Monoclinic TbMn2FeAl9 from first principles

The starting structure is that of SmFe3Al9 (C2/m), with Sm replaced by Tb, and the Fe on one of its sites replaced by Mn.

VASP relaxed the atoms and the lattice in PBE, with PBE PAW potentials (Al, Mn_pv, Fe_pv, Tb_3), a 520 eV cutoff, Gaussian smearing of 0.1 eV and 6×6×4 k-points along the computed cell's own vectors. The spins are collinear and spin–orbit coupling is left out, so no moment has an orbital part. An atom's moment is the part within a sphere round it, so the atoms' moments needn't add up to the cell's. In a test, a search of spin orders like the one below ended with antiparallel spins for three in four known antiferromagnets, and with parallel ones for seven in eight ferromagnets.

Computing times, on virtual CPUs of a shared server
Method | k-points | Work | Runs | Total CPU time
PBE (VASP) | 6×6×4 | 1 cell of 13 atoms, relaxed | 7 | 16 h
A total includes any relaxation, mostly from another method's geometry, and further runs for band edges, spin states, other properties or references, whose cells and meshes can differ.

The 4f electrons of Tb are frozen in the core, as in Tb³⁺, so no computed moment includes theirs. By Hund's rules the free ion has 9 μB, from spin and orbit together, and a crystal's field can lower that. The PBE formation energy is against the pure elements, each relaxed by the same method, and has no fitted corrections. In a test on known compounds, such values lay typically 0.05 eV per atom from measured enthalpies, and over 0.18 in one case of ten. It doesn't show whether the crystal is stable against other compounds.

Net spin moment of the 13-atom cell, without the 4f electrons of Tb: PBE gives 0.62 μB
Formation energy: PBE gives −0.340 eV/atom
Volume: PBE gives 15.12 Å³ per atom

In PBE the state given has parallel spins, and no gap or one of under 0.1 eV. Its spins started with sizes of 4 μB on Mn and 3 μB on Fe. The crystal was first relaxed from a start with parallel spins, and two other patterns of signs were then tried at that geometry. The first state is the one given. The nearest other had no atom with a moment of 0.1 μB or more, with a net moment of 0.00 μB for this cell, and lay 2 meV per atom of Fe above it. So small a difference leaves the true order open. The relaxation kept the symmetry of the atoms and their starting spins. Any distortions of under 0.02 Å were then averaged out.

The crystal is monoclinic (C2/m). Its 13-atom cell in POSCAR format:
TbMn2FeAl9
1.0
2.4929 -6.2781 -0.0047
2.4929 6.2781 -0.0047
-2.401 0 6.2852
Al Mn Fe Tb
9 2 1 1
Direct
0.7056 0.4844 0.2123
0.2944 0.5156 0.7877
0.5156 0.2944 0.7877
0.4844 0.7056 0.2123
0.6461 0.002 0.663
0.3539 0.998 0.337
0.998 0.3539 0.337
0.002 0.6461 0.663
0 0 0.5
0 0.5 0
0.5 0 0
0.5 0.5 0.5
0 0 0

Spin moments in μB, without the 4f electrons of Tb, in the same order of atoms:
PBE: 0.00 0.00 0.00 0.00 0.00 0.00 0.00 0.00 0.00 0.15 0.15 0.40 −0.01